Relaxed structures: WMoSe4

In WMoSe4, a fraction x of the Se atoms was replaced by S. Every composition used one cell of 6 atoms with 4 of these sites, and the atoms and the lattice relaxed.

WMoSe2S2 (P3m1), relaxed in PBE+D3(BJ) (VASP):
{"group": "P3m1", "cell": {"a": 3.214, "c": 12.403}, "sites": [["Mo", "1a", 0, 0, 0.5052], ["S", "1a", 0, 0, 0.1289], ["S", "1c", "2/3", "1/3", 0.6284], ["Se", "1a", 0, 0, 0.8657], ["Se", "1c", "2/3", "1/3", 0.3671], ["W", "1c", "2/3", "1/3", 0.0047]]}
